CoMgZn3O5 (Imm2)

CoMgZn3O5 was modelled from CoZn4O5 (Immm; itself made from ZnO by substitution) by replacing 25% of the Zn by Mg in an ordered pattern.

Method
We optimised the atoms and lattice with plane-wave PBE in VASP, keeping the symmetry. For comparison we relaxed it with the machine-learned potential MACE-MPA-0.

Computing times, on virtual CPUs of a shared server
Method | k-points | One run
PBE (VASP) | 10×10×10 | 3.3 min on 12 CPUs
MACE-MPA-0 | n/a | under 1 s on 1 CPU
One run is the wall time to compute the 10-atom cell from scratch, at fixed geometry with those k-points, plus any analysis of its bands, orbitals and charges, which differs between methods.

The density of states is a broadened average over interpolated bands, and can be 20% or more from the value at the Fermi level itself. The orbitals' densities at the program's own Fermi level add up to more than the PBE density of states. Two such values in three are over 10% too low, and some by half. PBE often misses the gap of magnetic compounds like this one. The spins were started parallel, and another order may lie lower.

Structure
The crystal is orthorhombic (Imm2). Its primitive cell in fractional coordinates:
a, b, c = 3.027, 4.308, 8.081 Å; α, β, γ = 105.46°, 100.79°, 90°
O 0.4007 0.9007 0.8015
O 0.8033 0.3033 0.6065
O 0.1998 0.6998 0.3995
O 0.5997 0.0997 0.1994
O 0.9972 0.4972 0.9945
Co 0.9995 0.9995 0.9989
Mg 0.401 0.401 0.802
Zn 0.8 0.8 0.5999
Zn 0.2011 0.2011 0.4022
Zn 0.5977 0.5977 0.1955

Properties
Property | PBE | MACE-MPA-0
Formation energy (eV/atom) | −1.423 | n/a
Spin moment per atom (μB) | 0.30 | n/a
Volume per atom (Å³) | 9.96 | 10.09
Bulk modulus (GPa) | n/a | 161
Density of states within 0.4 eV of E_F (states/eV per atom) | 0.31 | n/a

It has no band gap in PBE, and the states at the Fermi level are mainly Co d. The force field rigid-ion Morse disagrees on the volume per atom, giving 9.24 Å³.

Stability
At 0 K, MACE-MPA-0 finds no imaginary vibration in a supercell of 80 atoms.